Relaxed structures: MoReS3Se

In MoReS3Se, every Re atom was replaced by Nb or Ta. Each began in the structure of MoReS3Se, and the atoms and the lattice relaxed within its symmetry.

MoTaS3Se (P-6m2), held on the lattice of MoReS3Se, spin-polarized, relaxed in PBE+D3(BJ) (VASP):
{"group": "P-6m2", "cell": {"a": 3.138, "c": 24.693}, "sites": [["Mo", "1e", "2/3", "1/3", 0], ["Mo", "1f", "2/3", "1/3", 0.5], ["S", "2h", "1/3", "2/3", 0.0636], ["S", "2h", "1/3", "2/3", 0.4365], ["S", "2i", "2/3", "1/3", 0.3217], ["Se", "2i", "2/3", "1/3", 0.1833], ["Ta", "2h", "1/3", "2/3", 0.2567]]}
